Relaxed structures: In3GaAsSb3

In In3GaAsSb3, every Sb atom was replaced by P or Bi. Each began in the structure of In3GaAsSb3, and the atoms and the lattice relaxed within its symmetry.

In3GaAsSb3 (R3m), relaxed in BLYP (VASP):
{"group": "R3m", "cell": {"a": 4.649, "c": 45.543}, "sites": [["As", "3a", 0, 0, 0.0615], ["Ga", "3a", 0, 0, 0.2511], ["In", "3a", 0, 0, 0.0015], ["In", "3a", 0, 0, 0.501], ["In", "3a", 0, 0, 0.7467], ["Sb", "3a", 0, 0, 0.3116], ["Sb", "3a", 0, 0, 0.5654], ["Sb", "3a", 0, 0, 0.8112]]}

In3GaAsSb3 (R3m), relaxed in r2SCAN+rVV10 (our DFT code):
{"group": "R3m", "cell": {"a": 4.462, "c": 43.793}, "sites": [["As", "3a", 0, 0, 0.0617], ["Ga", "3a", 0, 0, 0.251], ["In", "3a", 0, 0, 0.0015], ["In", "3a", 0, 0, 0.5012], ["In", "3a", 0, 0, 0.7465], ["Sb", "3a", 0, 0, 0.3114], ["Sb", "3a", 0, 0, 0.5656], ["Sb", "3a", 0, 0, 0.811]]}

In3GaAsSb3 (R3m), relaxed in HISS (our DFT code):
{"group": "R3m", "cell": {"a": 4.447, "c": 43.663}, "sites": [["As", "3a", 0, 0, 0.0616], ["Ga", "3a", 0, 0, 0.2511], ["In", "3a", 0, 0, 0.0014], ["In", "3a", 0, 0, 0.5011], ["In", "3a", 0, 0, 0.7467], ["Sb", "3a", 0, 0, 0.3115], ["Sb", "3a", 0, 0, 0.5655], ["Sb", "3a", 0, 0, 0.8111]]}

In3GaAsSb3 (R3m), relaxed in LDA (CP2K):
{"group": "R3m", "cell": {"a": 4.427, "c": 43.433}, "sites": [["As", "3a", 0, 0, 0.9383], ["Ga", "3a", 0, 0, 0.749], ["In", "3a", 0, 0, 0.2534], ["In", "3a", 0, 0, 0.4988], ["In", "3a", 0, 0, 0.9985], ["Sb", "3a", 0, 0, 0.1889], ["Sb", "3a", 0, 0, 0.4344], ["Sb", "3a", 0, 0, 0.6886]]}

In3GaAsP3 (R3m), relaxed in r2SCAN (our DFT code):
{"group": "R3m", "cell": {"a": 4.132, "c": 40.633}, "sites": [["As", "3a", 0, 0, 0.0608], ["Ga", "3a", 0, 0, 0.2498], ["In", "3a", 0, 0, 0.5029], ["In", "3a", 0, 0, 0.7519], ["In", "3a", 0, 0, 0.9961], ["P", "3a", 0, 0, 0.3079], ["P", "3a", 0, 0, 0.566], ["P", "3a", 0, 0, 0.8145]]}

In3GaAsP3 (R3m), relaxed in PBEsol (our DFT code):
{"group": "R3m", "cell": {"a": 4.115, "c": 40.459}, "sites": [["As", "3a", 0, 0, 0.0607], ["Ga", "3a", 0, 0, 0.2497], ["In", "3a", 0, 0, 0.503], ["In", "3a", 0, 0, 0.752], ["In", "3a", 0, 0, 0.996], ["P", "3a", 0, 0, 0.3079], ["P", "3a", 0, 0, 0.566], ["P", "3a", 0, 0, 0.8146]]}

In3GaAsP3 (R3m), relaxed in BLYP (VASP):
{"group": "R3m", "cell": {"a": 4.26, "c": 41.813}, "sites": [["As", "3a", 0, 0, 0.939], ["Ga", "3a", 0, 0, 0.7501], ["In", "3a", 0, 0, 0.004], ["In", "3a", 0, 0, 0.248], ["In", "3a", 0, 0, 0.4972], ["P", "3a", 0, 0, 0.1854], ["P", "3a", 0, 0, 0.4343], ["P", "3a", 0, 0, 0.6919]]}

In3GaAsP3 (R3m), relaxed in r2SCAN+rVV10 (our DFT code):
{"group": "R3m", "cell": {"a": 4.116, "c": 40.498}, "sites": [["As", "3a", 0, 0, 0.0607], ["Ga", "3a", 0, 0, 0.2498], ["In", "3a", 0, 0, 0.503], ["In", "3a", 0, 0, 0.7519], ["In", "3a", 0, 0, 0.9961], ["P", "3a", 0, 0, 0.3079], ["P", "3a", 0, 0, 0.5661], ["P", "3a", 0, 0, 0.8145]]}

In3GaAsP3 (R3m), relaxed in HISS (our DFT code):
{"group": "R3m", "cell": {"a": 4.102, "c": 40.373}, "sites": [["As", "3a", 0, 0, 0.0608], ["Ga", "3a", 0, 0, 0.2498], ["In", "3a", 0, 0, 0.5028], ["In", "3a", 0, 0, 0.7519], ["In", "3a", 0, 0, 0.9962], ["P", "3a", 0, 0, 0.3081], ["P", "3a", 0, 0, 0.5659], ["P", "3a", 0, 0, 0.8145]]}

In3GaAsP3 (R3m), relaxed in LDA (CP2K):
{"group": "R3m", "cell": {"a": 4.088, "c": 40.208}, "sites": [["As", "3a", 0, 0, 0.9392], ["Ga", "3a", 0, 0, 0.7504], ["In", "3a", 0, 0, 0.0039], ["In", "3a", 0, 0, 0.248], ["In", "3a", 0, 0, 0.497], ["P", "3a", 0, 0, 0.1854], ["P", "3a", 0, 0, 0.434], ["P", "3a", 0, 0, 0.6921]]}

In3GaAsBi3 (R3m), relaxed in PBEsol (our DFT code):
{"group": "R3m", "cell": {"a": 4.569, "c": 44.921}, "sites": [["As", "3a", 0, 0, 0.0622], ["Bi", "3a", 0, 0, 0.3119], ["Bi", "3a", 0, 0, 0.5656], ["Bi", "3a", 0, 0, 0.8098], ["Ga", "3a", 0, 0, 0.2511], ["In", "3a", 0, 0, 0.0034], ["In", "3a", 0, 0, 0.501], ["In", "3a", 0, 0, 0.745]]}

In3GaAsBi3 (R3m), relaxed in BLYP (VASP):
{"group": "R3m", "cell": {"a": 4.772, "c": 46.784}, "sites": [["As", "3a", 0, 0, 0.0618], ["Bi", "3a", 0, 0, 0.3122], ["Bi", "3a", 0, 0, 0.5654], ["Bi", "3a", 0, 0, 0.8102], ["Ga", "3a", 0, 0, 0.2512], ["In", "3a", 0, 0, 0.0032], ["In", "3a", 0, 0, 0.5006], ["In", "3a", 0, 0, 0.7452]]}

In3GaAsBi3 (R3m), relaxed in r2SCAN+rVV10 (our DFT code):
{"group": "R3m", "cell": {"a": 4.566, "c": 44.834}, "sites": [["As", "3a", 0, 0, 0.0622], ["Bi", "3a", 0, 0, 0.312], ["Bi", "3a", 0, 0, 0.5657], ["Bi", "3a", 0, 0, 0.8099], ["Ga", "3a", 0, 0, 0.2511], ["In", "3a", 0, 0, 0.0033], ["In", "3a", 0, 0, 0.5009], ["In", "3a", 0, 0, 0.745]]}

In3GaAsBi3 (R3m), relaxed in HISS (our DFT code):
{"group": "R3m", "cell": {"a": 4.549, "c": 44.734}, "sites": [["As", "3a", 0, 0, 0.0616], ["Bi", "3a", 0, 0, 0.3124], ["Bi", "3a", 0, 0, 0.5653], ["Bi", "3a", 0, 0, 0.8102], ["Ga", "3a", 0, 0, 0.2516], ["In", "3a", 0, 0, 0.0027], ["In", "3a", 0, 0, 0.5006], ["In", "3a", 0, 0, 0.7455]]}

In3GaAsBi3 (R3m), relaxed in LDA (CP2K):
{"group": "R3m", "cell": {"a": 4.525, "c": 44.34}, "sites": [["As", "3a", 0, 0, 0.0622], ["Bi", "3a", 0, 0, 0.312], ["Bi", "3a", 0, 0, 0.5656], ["Bi", "3a", 0, 0, 0.8101], ["Ga", "3a", 0, 0, 0.251], ["In", "3a", 0, 0, 0.003], ["In", "3a", 0, 0, 0.5009], ["In", "3a", 0, 0, 0.7452]]}

In3GaAsBi3 (R3m), held on the lattice of In3GaAsSb3, relaxed in r2SCAN (our DFT code):
{"group": "R3m", "cell": {"a": 4.485, "c": 44.003}, "sites": [["As", "3a", 0, 0, 0.9376], ["Bi", "3a", 0, 0, 0.1903], ["Bi", "3a", 0, 0, 0.4342], ["Bi", "3a", 0, 0, 0.6882], ["Ga", "3a", 0, 0, 0.7491], ["In", "3a", 0, 0, 0.2551], ["In", "3a", 0, 0, 0.4989], ["In", "3a", 0, 0, 0.9966]]}

In3GaAsBi3 (R3m), held on the lattice of In3GaAsSb3, relaxed in PBEsol (our DFT code):
{"group": "R3m", "cell": {"a": 4.463, "c": 43.794}, "sites": [["As", "3a", 0, 0, 0.0626], ["Bi", "3a", 0, 0, 0.3118], ["Bi", "3a", 0, 0, 0.5658], ["Bi", "3a", 0, 0, 0.8097], ["Ga", "3a", 0, 0, 0.2508], ["In", "3a", 0, 0, 0.0035], ["In", "3a", 0, 0, 0.5011], ["In", "3a", 0, 0, 0.7448]]}

In3GaAsBi3 (R3m), held on the lattice of In3GaAsSb3, relaxed in BLYP (VASP):
{"group": "R3m", "cell": {"a": 4.649, "c": 45.539}, "sites": [["As", "3a", 0, 0, 0.9378], ["Bi", "3a", 0, 0, 0.19], ["Bi", "3a", 0, 0, 0.4344], ["Bi", "3a", 0, 0, 0.688], ["Ga", "3a", 0, 0, 0.749], ["In", "3a", 0, 0, 0.2549], ["In", "3a", 0, 0, 0.4991], ["In", "3a", 0, 0, 0.9967]]}

In3GaAsBi3 (R3m), held on the lattice of In3GaAsSb3, relaxed in r2SCAN+rVV10 (our DFT code):
{"group": "R3m", "cell": {"a": 4.462, "c": 43.79}, "sites": [["As", "3a", 0, 0, 0.9375], ["Bi", "3a", 0, 0, 0.1903], ["Bi", "3a", 0, 0, 0.4342], ["Bi", "3a", 0, 0, 0.6882], ["Ga", "3a", 0, 0, 0.7491], ["In", "3a", 0, 0, 0.2552], ["In", "3a", 0, 0, 0.4989], ["In", "3a", 0, 0, 0.9966]]}

In3GaAsBi3 (R3m), held on the lattice of In3GaAsSb3, relaxed in HISS (our DFT code):
{"group": "R3m", "cell": {"a": 4.448, "c": 43.654}, "sites": [["As", "3a", 0, 0, 0.9381], ["Bi", "3a", 0, 0, 0.1899], ["Bi", "3a", 0, 0, 0.4345], ["Bi", "3a", 0, 0, 0.6878], ["Ga", "3a", 0, 0, 0.7486], ["In", "3a", 0, 0, 0.2546], ["In", "3a", 0, 0, 0.4992], ["In", "3a", 0, 0, 0.9972]]}

In3GaAsBi3 (R3m), held on the lattice of In3GaAsSb3, relaxed in LDA (CP2K):
{"group": "R3m", "cell": {"a": 4.427, "c": 43.433}, "sites": [["As", "3a", 0, 0, 0.0625], ["Bi", "3a", 0, 0, 0.3118], ["Bi", "3a", 0, 0, 0.5657], ["Bi", "3a", 0, 0, 0.8099], ["Ga", "3a", 0, 0, 0.2508], ["In", "3a", 0, 0, 0.0032], ["In", "3a", 0, 0, 0.5011], ["In", "3a", 0, 0, 0.745]]}
